Orthorhombic TiIrAuCu from first principles

TiIrAuCu was built from TiIrRhCu (Pmmm) by replacing Rh by Au.

How was it computed?
The geometry is from r2SCAN (500 eV cutoff) under symmetry constraints. Values from PBEsol follow a separate relaxation.

Computing times, on virtual CPUs of a shared Intel Xeon server
Method | k-points | One run
r2SCAN | 10×9×9 | 89 s on 1 CPU
PBEsol | 10×9×9 | 63 s on 1 CPU
r2SCAN+D3(BJ) | 10×9×9 | 52 s on 1 CPU
HSE06 | 8×7×7 | 86 s on 2 CPUs
One run is the wall time to compute the 4-atom cell from scratch, at fixed geometry with those k-points, plus any analysis of its bands, orbitals and charges, which differs between methods.

The plasma energy is the unscreened one, from the bands' slopes on the Fermi surface, which was sampled on a fine grid of its own, and not on the k-mesh. It is not the plasmon's energy, which is shifted by transitions between bands. Among metals that have been measured, Drude fits to optical data mostly come within 10% of such values for simple and noble metals. They are up to about 40% lower for transition metals and their compounds, and lower still for strongly correlated ones. The mean over directions is a root mean square. Spin-orbit coupling can matter with Au and Ir: in tests on metals with 5d elements, it lowered the plasma energy by 5% typically and 17% at most. The product ρλ of resistivity and mean free path follows from the Fermi surface alone, which was sampled on a fine grid of its own, and not on the k-mesh. It assumes one mean free path λ for all electrons, and gives neither ρ nor λ by itself. The smaller it is, the less resistivity a thin film's or wire's surfaces add. As a guide to real films it is rough: among metals that have been measured, fits to resistivity against thickness match it for some, and are larger for most, at times tenfold. The mean over directions is a harmonic one. Spin-orbit coupling can matter with Au and Ir: in tests on W and Pt, it raised ρλ by 10 to 25%.

Where are the atoms?
The crystal is orthorhombic, Pmmm (No. 47), with a = 3.685 Å, b = 3.799 Å, c = 4.151 Å. Its sites are Ti 1a (0, 0, 0); Cu 1g (0, 1/2, 1/2); Au 1d (1/2, 0, 1/2); Ir 1f (1/2, 1/2, 0).

What does the calculation predict?
Method | Formation energy (eV/atom) | Volume per atom (Å³) | Drude plasma energy (mean over directions), in eV | Resistivity times mean free path, ρλ (mean over directions), in 10⁻¹⁶ Ω m²
r2SCAN | −0.343 | 14.53 | 3.95 | 10.79
PBEsol | −0.328 | 14.27 | 3.87 | 10.65

It has no band gap in r2SCAN. It has none in HSE06 either.

What is known of its stability?
At 0 K, PBEsol finds no imaginary vibration at the zone centre.